Relaxed structures: Zn6S2Se3Te

In Zn6S2Se3Te, one Se atom in 9 (site 2 of 3) was replaced by P, Br or Sb. All runs used one cell of 36 atoms, in which the atoms and the lattice relaxed.

Zn6S2Se3Te (Cm), relaxed in r2SCAN:
{"group": "Cm", "cell": {"a": 13.238, "b": 3.999, "c": 11.265, "beta": 115.08}, "sites": [["S", "2a", 0.1695, 0, 0.9678], ["S", "2a", 0.3313, 0.5, 0.2803], ["Se", "2a", 0.0012, 0.5, 0.1258], ["Se", "2a", 0.1672, 0, 0.4504], ["Se", "2a", 0.3321, 0.5, 0.8006], ["Te", "2a", 0.4994, 0, 0.626], ["Zn", "2a", 0.0065, 0, 0.0024], ["Zn", "2a", 0.1724, 0.5, 0.8555], ["Zn", "2a", 0.1751, 0.5, 0.3286], ["Zn", "2a", 0.3214, 0, 0.6696], ["Zn", "2a", 0.331, 0, 0.1662], ["Zn", "2a", 0.4929, 0.5, 0.4768]]}

Zn6S2Se3Te (Cm), relaxed in r2SCAN+D3(BJ):
{"group": "Cm", "cell": {"a": 13.166, "b": 3.978, "c": 11.2, "beta": 115.07}, "sites": [["S", "2a", 0.1695, 0, 0.9678], ["S", "2a", 0.3313, 0.5, 0.2801], ["Se", "2a", 0.0012, 0.5, 0.1259], ["Se", "2a", 0.1673, 0, 0.4504], ["Se", "2a", 0.3321, 0.5, 0.8007], ["Te", "2a", 0.4994, 0, 0.6261], ["Zn", "2a", 0.0065, 0, 0.0024], ["Zn", "2a", 0.1723, 0.5, 0.8556], ["Zn", "2a", 0.1753, 0.5, 0.3286], ["Zn", "2a", 0.3212, 0, 0.6697], ["Zn", "2a", 0.3311, 0, 0.1662], ["Zn", "2a", 0.4929, 0.5, 0.4766]]}

P substituting for Se (site 2 of 3) in Zn6S2Se3Te (Cm), 1 in 9, relaxed in r2SCAN:
36
Lattice="6.6125 -5.9164 -0.0121 6.6125 5.9164 -0.0121 -4.8293 0 10.2746" pbc="T T T"
Zn 6.681 -1.972 0.027
Zn 0.073 0.005 0.028
Zn 6.686 1.967 0.016
Se 6.025 -3.948 1.297
Se 6.025 0.004 1.297
Se 6.019 3.944 1.29
Zn 10.186 -1.972 1.696
Zn 3.586 -0.004 1.697
Zn 10.199 1.976 1.685
S 3.022 -1.972 2.883
S 9.628 0.007 2.863
S 3.015 1.965 2.875
Zn 7.316 -3.818 3.428
Zn 0.732 -1.972 3.375
Zn 7.316 -0.126 3.428
P 6.656 -1.972 4.626
Se 0.039 0.01 4.627
Se 6.651 1.962 4.615
Zn 4.381 -1.972 4.799
Zn 10.848 0 4.836
Zn 4.236 1.972 4.848
Te 3.571 -3.921 6.421
Te 3.571 -0.023 6.421
Te 3.556 3.944 6.434
Zn 7.529 -1.972 6.743
Zn 0.992 0.009 6.873
Zn 7.605 1.963 6.861
Se 0.523 -1.972 8.222
Se 7.146 -0.017 8.207
Se 0.534 1.989 8.219
Zn -1.849 -1.972 8.792
Zn 4.775 0 8.774
Zn -1.838 1.972 8.786
S 4.177 -1.972 9.932
S -2.434 0.001 9.941
S 4.178 1.972 9.929

P substituting for Se (site 2 of 3) in Zn6S2Se3Te (Cm), 1 in 9, relaxed in PBEsol:
36
Lattice="6.5714 -5.8746 -0.0114 6.5714 5.8746 -0.0114 -4.7983 0 10.213" pbc="T T T"
Zn 6.644 -1.958 0.028
Zn 0.076 0.006 0.026
Zn 6.648 1.953 0.015
Se 5.988 -3.921 1.295
Se 5.988 0.004 1.295
Se 5.979 3.916 1.284
Zn 10.121 -1.958 1.688
Zn 3.563 -0.004 1.686
Zn 10.134 1.962 1.675
S 9.566 0.007 2.847
S 3 -1.958 2.863
S 2.995 1.951 2.858
Zn 7.275 -3.795 3.408
Zn 0.725 -1.958 3.355
Zn 7.275 -0.122 3.408
P 6.613 -1.958 4.6
Se 0.038 0.013 4.6
Se 6.609 1.946 4.589
Zn 4.348 -1.958 4.762
Zn 10.777 0.001 4.809
Zn 4.206 1.957 4.821
Te 3.55 -3.888 6.384
Te 3.55 -0.028 6.384
Te 3.532 3.916 6.4
Zn 7.487 -1.958 6.705
Zn 0.988 0.009 6.832
Zn 7.56 1.949 6.821
Se 0.524 -1.958 8.177
Se 7.106 -0.019 8.159
Se 0.534 1.977 8.17
Zn -1.837 -1.958 8.738
Zn 4.745 -0.001 8.72
Zn -1.826 1.959 8.732
S 4.154 -1.958 9.873
S -2.417 0.001 9.88
S 4.155 1.957 9.868

P substituting for Se (site 2 of 3) in Zn6S2Se3Te (Cm), 1 in 9, relaxed in r2SCAN+D3(BJ):
36
Lattice="6.5766 -5.8826 -0.0114 6.5766 5.8826 -0.0114 -4.802 0 10.218" pbc="T T T"
Zn 6.645 -1.961 0.029
Zn 0.074 0.005 0.028
Zn 6.651 1.956 0.017
Se 5.994 -3.926 1.294
Se 5.994 0.004 1.294
Se 5.985 3.922 1.285
Zn 10.131 -1.961 1.688
Zn 3.569 -0.004 1.687
Zn 10.145 1.965 1.676
S 9.575 0.008 2.847
S 3.005 -1.961 2.866
S 2.999 1.953 2.858
Zn 7.28 -3.798 3.411
Zn 0.729 -1.961 3.356
Zn 7.28 -0.124 3.411
P 6.62 -1.961 4.603
Se 0.039 0.011 4.601
Se 6.616 1.95 4.59
Zn 4.355 -1.961 4.769
Zn 10.789 0.001 4.809
Zn 4.212 1.96 4.821
Te 3.552 -3.897 6.386
Te 3.552 -0.024 6.386
Te 3.535 3.922 6.399
Zn 7.488 -1.961 6.711
Zn 0.987 0.009 6.836
Zn 7.563 1.952 6.824
Se 0.522 -1.961 8.179
Se 7.109 -0.018 8.165
Se 0.532 1.979 8.176
Zn -1.84 -1.961 8.741
Zn 4.748 0 8.726
Zn -1.829 1.961 8.737
S 4.155 -1.961 9.877
S -2.419 0.001 9.885
S 4.158 1.96 9.874

Br substituting for Se (site 2 of 3) in Zn6S2Se3Te (Cm), 1 in 9, relaxed in r2SCAN:
36
Lattice="6.6411 -6.0689 0.0092 6.6411 6.0689 0.0092 -4.8172 0 10.2582" pbc="T T T"
Zn 6.735 -2.023 0.017
Zn 0.085 0 0.033
Zn 6.726 2.023 0.042
Se 6.048 -4.035 1.278
Se 6.048 -0.011 1.278
Se 6.05 4.046 1.285
Zn 10.236 -2.023 1.708
Zn 3.589 0.002 1.708
Zn 10.23 2.021 1.717
S 3.031 -2.023 2.861
S 9.702 -0.003 2.878
S 3.06 2.026 2.869
Zn 7.421 0.171 3.273
Zn 0.78 1.852 3.264
Zn 0.716 -2.023 3.36
Br 6.682 -2.023 4.633
Se 0.045 -0.014 4.636
Se 6.686 2.037 4.645
Zn 4.004 -2.023 4.944
Zn 10.878 0.004 4.896
Zn 4.237 2.019 4.887
Te 3.639 -4.07 6.438
Te 3.639 0.024 6.438
Te 3.646 4.046 6.408
Zn 1.06 -0.009 6.885
Zn 7.701 2.032 6.894
Zn 1.149 4.046 7.084
Se 0.564 -2.023 8.209
Se 7.194 0.027 8.239
Se 0.552 1.996 8.23
Zn -1.825 -2.023 8.795
Zn 4.805 0.001 8.83
Zn -1.837 2.022 8.821
S 4.24 -2.023 9.933
S -2.406 -0.006 9.925
S 4.235 2.029 9.935

Br substituting for Se (site 2 of 3) in Zn6S2Se3Te (Cm), 1 in 9, relaxed in PBEsol:
36
Lattice="6.5972 -6.0273 0.0073 6.5972 6.0273 0.0073 -4.7883 0 10.1876" pbc="T T T"
Zn 6.692 -2.009 0.015
Zn 0.085 -0.001 0.033
Zn 6.682 2.01 0.04
Se 6.005 -4.007 1.266
Se 6.005 -0.011 1.266
Se 6.011 4.018 1.277
Zn 10.169 -2.009 1.692
Zn 3.564 0.002 1.696
Zn 10.161 2.007 1.703
S 3.013 -2.009 2.838
S 3.041 2.013 2.843
S 9.638 -0.004 2.851
Zn 0.718 -2.009 3.341
Zn 7.369 0.156 3.258
Zn 0.772 1.853 3.251
Br 6.635 -2.009 4.604
Se 0.043 -0.015 4.604
Se 6.64 2.024 4.612
Zn 4.208 2.006 4.847
Zn 3.99 -2.009 4.91
Zn 10.805 0.003 4.854
Te 3.612 -4.046 6.396
Te 3.612 0.028 6.396
Te 3.622 4.018 6.363
Zn 1.048 -0.009 6.837
Zn 7.645 2.018 6.844
Zn 1.128 4.018 7.012
Se 0.556 -2.009 8.152
Se 7.143 0.027 8.179
Se 0.546 1.982 8.172
Zn -1.818 -2.009 8.733
Zn 4.771 0.002 8.767
Zn -1.826 2.007 8.76
S 4.209 -2.009 9.859
S -2.394 -0.007 9.855
S 4.203 2.016 9.862

Br substituting for Se (site 2 of 3) in Zn6S2Se3Te (Cm), 1 in 9, relaxed in r2SCAN+D3(BJ):
36
Lattice="6.6024 -6.0374 0.0104 6.6024 6.0374 0.0104 -4.7873 0 10.1914" pbc="T T T"
Zn 6.694 -2.012 0.017
Zn 0.081 0 0.032
Zn 6.684 2.012 0.043
Se 6.011 -4.014 1.271
Se 6.011 -0.011 1.271
Se 6.015 4.025 1.279
Zn 10.178 -2.012 1.699
Zn 3.57 0.002 1.698
Zn 10.172 2.011 1.708
S 3.017 -2.012 2.84
S 3.046 2.016 2.848
S 9.648 -0.004 2.858
Zn 0.776 1.852 3.248
Zn 0.717 -2.012 3.34
Zn 7.379 0.161 3.259
Br 6.646 -2.012 4.603
Se 0.049 -0.014 4.605
Se 6.652 2.026 4.616
Zn 3.994 -2.012 4.912
Zn 10.819 0.004 4.865
Zn 4.216 2.009 4.855
Te 3.621 -4.049 6.399
Te 3.621 0.024 6.399
Te 3.625 4.025 6.368
Zn 1.053 -0.009 6.843
Zn 7.656 2.021 6.853
Zn 1.133 4.025 7.028
Se 0.559 -2.012 8.157
Se 7.15 0.027 8.187
Se 0.548 1.985 8.177
Zn -1.817 -2.012 8.74
Zn 4.775 0.002 8.778
Zn -1.827 2.011 8.768
S 4.216 -2.012 9.869
S -2.393 -0.007 9.862
S 4.209 2.019 9.872

Sb substituting for Se (site 2 of 3) in Zn6S2Se3Te (Cm), 1 in 9, relaxed in r2SCAN:
36
Lattice="6.6576 -5.9668 -0.0119 6.6576 5.9668 -0.0119 -4.8617 0 10.3319" pbc="T T T"
Zn 6.746 -1.989 0
Zn 0.09 0.001 0.036
Zn 6.747 1.987 0.024
Se 6.079 -3.976 1.267
Se 6.079 -0.002 1.267
Se 6.056 3.978 1.285
Zn 3.631 -3.954 1.686
Zn 10.263 -1.989 1.686
Zn 3.631 -0.024 1.686
S 9.759 0.03 2.848
S 2.985 -1.989 2.862
S 3.102 1.959 2.86
Zn 7.454 0.029 3.321
Zn 0.797 1.96 3.333
Zn 0.696 -1.989 3.384
Se 6.684 1.993 4.648
Sb 6.676 -1.989 4.682
Se 0.026 -0.004 4.659
Zn 4.151 -1.989 4.887
Zn 10.908 0.011 4.884
Zn 4.25 1.978 4.896
Te 3.561 -3.992 6.477
Te 3.561 0.014 6.477
Te 3.616 3.978 6.466
Zn 0.993 0.017 6.922
Zn 7.651 1.972 6.911
Zn 7.678 -1.989 7.011
Se 0.532 -1.989 8.263
Se 7.178 0.016 8.309
Se 0.52 1.973 8.321
Zn -1.845 -1.989 8.831
Zn 4.789 0.002 8.827
Zn -1.868 1.987 8.839
S 4.21 -1.989 9.983
S -2.446 -0.008 9.992
S 4.211 1.997 9.98

Sb substituting for Se (site 2 of 3) in Zn6S2Se3Te (Cm), 1 in 9, relaxed in PBEsol:
36
Lattice="6.6149 -5.9222 -0.0148 6.6149 5.9222 -0.0148 -4.8351 0 10.2769" pbc="T T T"
Zn 6.706 -1.974 -0.005
Zn 0.093 0.003 0.039
Zn 6.708 1.971 0.024
Se 6.04 -3.944 1.262
Se 6.04 -0.004 1.262
Se 6.014 3.948 1.276
Zn 3.606 -3.924 1.673
Zn 10.194 -1.974 1.671
Zn 3.606 -0.024 1.673
S 2.96 -1.974 2.84
S 9.696 0.03 2.825
S 3.081 1.945 2.84
Zn 7.41 0.028 3.3
Zn 0.795 1.946 3.315
Zn 0.687 -1.974 3.367
Se 0.023 0.001 4.636
Se 6.638 1.973 4.621
Sb 6.629 -1.974 4.659
Zn 4.114 -1.974 4.85
Zn 10.834 0.012 4.849
Zn 4.219 1.962 4.864
Te 3.537 -3.96 6.44
Te 3.537 0.012 6.44
Te 3.587 3.948 6.428
Zn 0.984 0.018 6.883
Zn 7.599 1.956 6.868
Zn 7.628 -1.974 6.976
Se 0.527 -1.974 8.217
Se 7.13 0.017 8.263
Se 0.515 1.957 8.278
Zn -1.839 -1.974 8.781
Zn 4.754 0.001 8.776
Zn -1.861 1.973 8.791
S 4.179 -1.974 9.924
S -2.434 -0.008 9.936
S 4.181 1.982 9.921

Sb substituting for Se (site 2 of 3) in Zn6S2Se3Te (Cm), 1 in 9, relaxed in r2SCAN+D3(BJ):
36
Lattice="6.6209 -5.9325 -0.0121 6.6209 5.9325 -0.0121 -4.8353 0 10.2764" pbc="T T T"
Zn 6.709 -1.977 -0.002
Zn 0.091 0.001 0.037
Zn 6.712 1.976 0.025
Se 6.046 -3.952 1.261
Se 6.046 -0.003 1.261
Se 6.021 3.955 1.278
Zn 3.614 -3.93 1.676
Zn 10.206 -1.977 1.677
Zn 3.614 -0.025 1.676
S 2.967 -1.977 2.843
S 9.707 0.031 2.829
S 3.086 1.947 2.841
Zn 7.417 0.03 3.302
Zn 0.796 1.948 3.315
Zn 0.692 -1.977 3.366
Se 0.027 -0.003 4.634
Se 6.648 1.98 4.622
Sb 6.64 -1.977 4.658
Zn 4.125 -1.977 4.858
Zn 10.847 0.012 4.856
Zn 4.226 1.966 4.868
Te 3.541 -3.968 6.443
Te 3.541 0.013 6.443
Te 3.595 3.955 6.431
Zn 0.984 0.018 6.885
Zn 7.605 1.96 6.873
Zn 7.636 -1.977 6.977
Se 0.528 -1.977 8.219
Se 7.137 0.017 8.267
Se 0.516 1.961 8.279
Zn -1.838 -1.977 8.784
Zn 4.76 0.001 8.779
Zn -1.861 1.977 8.792
S 4.186 -1.977 9.929
S -2.433 -0.008 9.938
S 4.188 1.986 9.926
